Monoclinic Ba2La2Ag2SeS5 from first principles

Ba2La2Ag2SeS5 was built from SrLaAgSe3 (C2/m) by replacing 83.3% of the Se by S in an ordered pattern, then replacing Sr by Ba.

r2SCAN: meta-GGA DFT (our DFT code), gave the structure
HSE06: hybrid DFT (our DFT code), at the r2SCAN geometry
PBEsol: plane-wave DFT (our DFT code), relaxed for itself

Computing times, on virtual CPUs of a shared AMD EPYC server
Method | k-points | One run
r2SCAN (our DFT code) | 6×3×6 | 2.9 min on 1 CPU
PBEsol (our DFT code) | 6×3×6 | 2.4 min on 1 CPU
MS1 (VASP) | 6×3×6 | not given
r2SCAN+D4 (our DFT code) | 6×3×6 | 94 s on 1 CPU
HSE06 (our DFT code) | 3×2×3 | 98 s on 1 CPU
DD-r2SCANH+SOC (our DFT code) | 3×2×3 | 3.5 min on 6 CPUs
One run is the wall time to compute the 12-atom cell from scratch, at fixed geometry with those k-points, plus any analysis of its bands, orbitals and charges, which differs between methods. One run of DD-r2SCANH+SOC (our DFT code) leaves out the run for its permittivity.

The formation energy's elemental references include the S8 molecule.

Property | Method and value
Band gap (eV) | r2SCAN gives 1.59, HSE06 gives 2.15, PBEsol gives 1.12
Formation energy (eV/atom) | r2SCAN gives −1.902, PBEsol gives −1.651
Volume per atom (Å³) | r2SCAN gives 27.20, PBEsol gives 25.93
Bulk modulus (GPa) | PBEsol gives 53

In r2SCAN the gap is nearly direct; the valence edge is mainly S p and Ag d; the conduction edge is mainly La d and Ba d.

At 0 K, r2SCAN finds a vibration that is very soft or unstable.

The crystal is monoclinic (Cm). Its primitive cell in extended XYZ format, in Å:
12
Lattice="0 4.2436 0 -2.0687 0 8.497 9.0627 -2.1218 -0.0452" pbc="T T T"
S 6.981 2.122 8.403
S -1.038 2.122 4.322
S 4.613 2.122 5.387
S 1.509 0 6.945
S 5.579 2.122 1.566
Se 2.291 0 2.992
Ba 4.738 0 7.871
Ba 2.232 2.122 0.496
Ag -1.168 0 6.006
Ag 8.167 2.122 2.44
La 5.287 0 3.501
La 1.738 2.122 5.032